Crystal record: In6Si5 (R-3c)

This crystal was derived from Al6Ge5 (R-3c) by replacing Ge by Si, then replacing Al by In.

We optimised the atoms and lattice with plane-wave r2SCAN, keeping the symmetry. For comparison we relaxed it with the hybrid HSE06, PBEsol and the machine-learned potential PET-MAD-S 1.6.

Computing times, on virtual CPUs of a shared Intel Xeon server
Method | k-points | One run
r2SCAN | 4×4×4 | 67 s on 2 CPUs
PBEsol | 4×4×4 | 59 s on 1 CPU
r2SCAN+D3(BJ)-ATM | 4×4×4 | 61 s on 2 CPUs
revPBE0 | 2×2×2 | 67 s on 2 CPUs
HSE06 | 4×4×4 | 87 s on 8 CPUs
PET-MAD-S 1.6 | n/a | under 1 s on 1 CPU
One run is the wall time to compute the 22-atom cell from scratch, at fixed geometry with those k-points, plus any analysis of its bands, orbitals and charges, which differs between methods. Semilocal runs correct the energies, forces and stresses of revPBE0 for a coarse k-mesh, and a single run's time leaves them out.

data_In6Si5
_symmetry_space_group_name_H-M 'R-3c'
_symmetry_Int_Tables_number 167
_cell_length_a 12.233
_cell_length_b 12.233
_cell_length_c 12.185
_cell_angle_alpha 90
_cell_angle_beta 90
_cell_angle_gamma 120
loop_
_atom_site_label
_atom_site_fract_x
_atom_site_fract_y
_atom_site_fract_z
In1 0.2333 0.0717 0.0927
Si1 0 0 0.1539
Si2 0 0.352 0.25

Property | r2SCAN | HSE06 | PBEsol | PET-MAD-S 1.6
Band gap (eV) | 0.24 | 0.45 | n/a | n/a
Formation energy (eV/atom) | 0.230 | 0.266 | 0.252 | 0.271
Volume per atom (Å³) | 23.93 | 23.83 | 23.45 | 24.03
Bulk modulus (GPa) | n/a | 63 | 62 | 59
Harmonic-mean electron mass (m_e) | n/a | 0.068 | n/a | n/a
Harmonic-mean hole mass (m_e) | n/a | 0.21 | n/a | n/a
Shear modulus (GPa) | n/a | 39 | 34 | 28
Debye temperature from elasticity (K) | n/a | 312 | 290 | 266
Highest TO phonon at Γ (cm⁻¹) | 416 | 416 | 405 | 407

At 0 K, r2SCAN finds no imaginary vibration at the zone centre. In r2SCAN it is unstable against its elements.